Relaxed structures: TiPtS3Te

In TiPtS3Te, every Ti atom was replaced by Hf or W. Each began in the structure of TiPtS3Te, and the atoms and the lattice relaxed within its symmetry.

TiPtS3Te (P3m1), relaxed in r2SCAN+rVV10 (VASP):
{"group": "P3m1", "cell": {"a": 3.607, "c": 11.304}, "sites": [["Pt", "1b", "1/3", "2/3", 0.5191], ["S", "1a", 0, 0, 0.8725], ["S", "1c", "2/3", "1/3", 0.1079], ["S", "1c", "2/3", "1/3", 0.6307], ["Te", "1a", 0, 0, 0.381], ["Ti", "1b", "1/3", "2/3", 0.9887]]}

TiPtS3Te (P3m1), relaxed in rev-vdW-DF2 (VASP):
{"group": "P3m1", "cell": {"a": 3.607, "c": 11.015}, "sites": [["Pt", "1b", "1/3", "2/3", 0.5203], ["S", "1a", 0, 0, 0.8682], ["S", "1c", "2/3", "1/3", 0.1121], ["S", "1c", "2/3", "1/3", 0.6351], ["Te", "1a", 0, 0, 0.3753], ["Ti", "1b", "1/3", "2/3", 0.989]]}

TiPtS3Te (P3m1), relaxed in BEEF-vdW (VASP):
{"group": "P3m1", "cell": {"a": 3.632, "c": 12.164}, "sites": [["Pt", "1b", "1/3", "2/3", 0.5132], ["S", "1a", 0, 0, 0.8861], ["S", "1c", "2/3", "1/3", 0.1058], ["S", "1c", "2/3", "1/3", 0.619], ["Te", "1a", 0, 0, 0.3816], ["Ti", "1b", "1/3", "2/3", 0.9943]]}

HfPtS3Te (P3m1), relaxed in r2SCAN+rVV10 (VASP):
{"group": "P3m1", "cell": {"a": 3.696, "c": 11.622}, "sites": [["Hf", "1b", "1/3", "2/3", 0.9892], ["Pt", "1b", "1/3", "2/3", 0.5172], ["S", "1a", 0, 0, 0.8699], ["S", "1c", "2/3", "1/3", 0.1115], ["S", "1c", "2/3", "1/3", 0.6231], ["Te", "1a", 0, 0, 0.3891]]}

HfPtS3Te (P3m1), relaxed in rev-vdW-DF2 (VASP):
{"group": "P3m1", "cell": {"a": 3.699, "c": 11.465}, "sites": [["Hf", "1b", "1/3", "2/3", 0.9893], ["Pt", "1b", "1/3", "2/3", 0.5179], ["S", "1a", 0, 0, 0.8671], ["S", "1c", "2/3", "1/3", 0.1145], ["S", "1c", "2/3", "1/3", 0.6255], ["Te", "1a", 0, 0, 0.3858]]}

HfPtS3Te (P3m1), relaxed in BEEF-vdW (VASP):
{"group": "P3m1", "cell": {"a": 3.733, "c": 12.548}, "sites": [["Hf", "1b", "1/3", "2/3", 0.9907], ["Pt", "1b", "1/3", "2/3", 0.5156], ["S", "1a", 0, 0, 0.8797], ["S", "1c", "2/3", "1/3", 0.1041], ["S", "1c", "2/3", "1/3", 0.6149], ["Te", "1a", 0, 0, 0.3949]]}

WPtS3Te (P3m1), unstable to distortion according to a learned potential, relaxed in r2SCAN+rVV10 (VASP):
{"group": "P3m1", "cell": {"a": 3.5, "c": 11.697}, "sites": [["Pt", "1b", "1/3", "2/3", 0.5229], ["S", "1a", 0, 0, 0.8667], ["S", "1c", "2/3", "1/3", 0.1073], ["S", "1c", "2/3", "1/3", 0.6352], ["Te", "1a", 0, 0, 0.3813], ["W", "1b", "1/3", "2/3", 0.9865]]}

WPtS3Te (P3m1), unstable to distortion according to a learned potential, relaxed in rev-vdW-DF2 (VASP):
{"group": "P3m1", "cell": {"a": 3.487, "c": 11.587}, "sites": [["Pt", "1b", "1/3", "2/3", 0.5264], ["S", "1a", 0, 0, 0.8619], ["S", "1c", "2/3", "1/3", 0.1084], ["S", "1c", "2/3", "1/3", 0.6406], ["Te", "1a", 0, 0, 0.3777], ["W", "1b", "1/3", "2/3", 0.9849]]}

WPtS3Te (P3m1), unstable to distortion according to a learned potential, relaxed in BEEF-vdW (VASP):
{"group": "P3m1", "cell": {"a": 3.522, "c": 12.614}, "sites": [["Pt", "1b", "1/3", "2/3", 0.5183], ["S", "1a", 0, 0, 0.879], ["S", "1c", "2/3", "1/3", 0.1039], ["S", "1c", "2/3", "1/3", 0.6244], ["Te", "1a", 0, 0, 0.3835], ["W", "1b", "1/3", "2/3", 0.9909]]}

HfPtS3Te (P3m1), held on the lattice of TiPtS3Te, relaxed in r2SCAN+rVV10 (VASP):
{"group": "P3m1", "cell": {"a": 3.607, "c": 11.304}, "sites": [["Hf", "1b", "1/3", "2/3", 0.9891], ["Pt", "1b", "1/3", "2/3", 0.5184], ["S", "1a", 0, 0, 0.8635], ["S", "1c", "2/3", "1/3", 0.1177], ["S", "1c", "2/3", "1/3", 0.6295], ["Te", "1a", 0, 0, 0.3819]]}

HfPtS3Te (P3m1), held on the lattice of TiPtS3Te, relaxed in rev-vdW-DF2 (VASP):
{"group": "P3m1", "cell": {"a": 3.607, "c": 11.014}, "sites": [["Hf", "1b", "1/3", "2/3", 0.9889], ["Pt", "1b", "1/3", "2/3", 0.5199], ["S", "1a", 0, 0, 0.8583], ["S", "1c", "2/3", "1/3", 0.1223], ["S", "1c", "2/3", "1/3", 0.6337], ["Te", "1a", 0, 0, 0.377]]}

HfPtS3Te (P3m1), held on the lattice of TiPtS3Te, relaxed in BEEF-vdW (VASP):
{"group": "P3m1", "cell": {"a": 3.632, "c": 12.162}, "sites": [["Hf", "1b", "1/3", "2/3", 0.991], ["Pt", "1b", "1/3", "2/3", 0.5164], ["S", "1a", 0, 0, 0.873], ["S", "1c", "2/3", "1/3", 0.1116], ["S", "1c", "2/3", "1/3", 0.622], ["Te", "1a", 0, 0, 0.3859]]}
